Zn2AlGa3Se8 (R-3m)

This crystal was modelled from ZnGa2O4 (Fd-3m) by replacing O by Se, then replacing 25% of the Ga by Al in an ordered pattern.

How was it computed?
We optimised the atoms and lattice with plane-wave PBEsol in VASP, keeping the symmetry. We then ran G0W0@HSE06 (VASP) on the result.

Computing times, on virtual CPUs of a shared Intel Xeon server
Method | k-points | One run
PBEsol (VASP) | 4×4×4 | not given
r2SCAN (GPAW) | 4×4×4 | 7.6 min on 4 CPUs
HSE06 (VASP) | 2×2×2 | not given
G0W0@HSE06 (VASP) | 2×2×2 | not given
evGW0@PBEsol (VASP) | 2×2×2 | not given
One run is the wall time to compute the 14-atom cell from scratch, at fixed geometry with those k-points, plus any analysis of its bands, orbitals and charges, which differs between methods. Semilocal runs correct the energies, forces and stresses of HSE06 (VASP) for a coarse k-mesh, and a single run's time leaves them out.

The G0W0@HSE06 k-mesh misses a band edge, which was reached by a step of 0.12 eV along the PBEsol bands.

Where are the atoms?
The crystal is trigonal (R-3m). Its primitive cell in fractional coordinates:
a, b, c = 7.516, 7.516, 7.516 Å; α, β, γ = 60.02°, 60.02°, 60.02°
Se 0.8838 0.8838 0.8838
Se 0.3662 0.3662 0.3662
Se 0.8996 0.3649 0.3649
Se 0.3504 0.8851 0.8851
Se 0.8851 0.8851 0.3504
Se 0.3649 0.3649 0.8996
Se 0.3649 0.8996 0.3649
Se 0.8851 0.3504 0.8851
Zn 0.7505 0.7505 0.7505
Zn 0.4995 0.4995 0.4995
Al 0.125 0.125 0.125
Ga 0.625 0.125 0.125
Ga 0.125 0.125 0.625
Ga 0.125 0.625 0.125

What does the calculation predict?
Property | PBEsol | G0W0@HSE06
Band gap (eV) | 0.48 | 1.63
Formation energy (eV/atom) | −0.573 | n/a
Volume per atom (Å³) | 21.45 | n/a
Bulk modulus (GPa) | 71 | n/a

In PBEsol the gap is indirect; the valence edge is mainly Se p; the conduction edge is mainly Ga s and Se s. The self-consistent evGW0@PBEsol in the program VASP gives a band gap of 1.29 eV. GAM in the program VASP disagrees on the formation energy, giving −0.318 eV/atom.

What is known of its stability?
At 0 K, GAM in the program VASP finds no imaginary vibration at the zone centre.